Relaxed structures: MoN

One point defect at a time was put into MoN: N vacancy; Mo vacancy (site 1 of 2); O interstitial. The perfect cell has 32 atoms. Its lattice was held, and the atoms relaxed.

A neutral O interstitial in MoN (P63/mmc), 32-atom cell, relaxed in PBE (VASP):
{"group": "P3m1", "cell": {"a": 5.722, "c": 11.405}, "sites": [["Mo", "1c", "2/3", "1/3", 0.0045], ["Mo", "1c", "2/3", "1/3", 0.2502], ["Mo", "1c", "2/3", "1/3", 0.5015], ["Mo", "1c", "2/3", "1/3", 0.751], ["Mo", "3d", 0.165, 0.33, 0.2471], ["Mo", "3d", 0.1689, 0.3378, 0.0028], ["Mo", "3d", 0.1731, 0.3461, 0.7615], ["Mo", "3d", 0.1853, 0.3707, 0.4892], ["N", "1a", 0, 0, 0.6763], ["N", "1a", 0, 0, 0.8857], ["N", "1b", "1/3", "2/3", 0.1313], ["N", "1b", "1/3", "2/3", 0.3619], ["N", "3d", 0.0025, 0.5013, 0.6289], ["N", "3d", 0.334, 0.167, 0.1283], ["N", "3d", 0.3346, 0.1673, 0.3697], ["N", "3d", 0.5031, 0.0063, 0.8757], ["O", "1a", 0, 0, 0.5571]]}
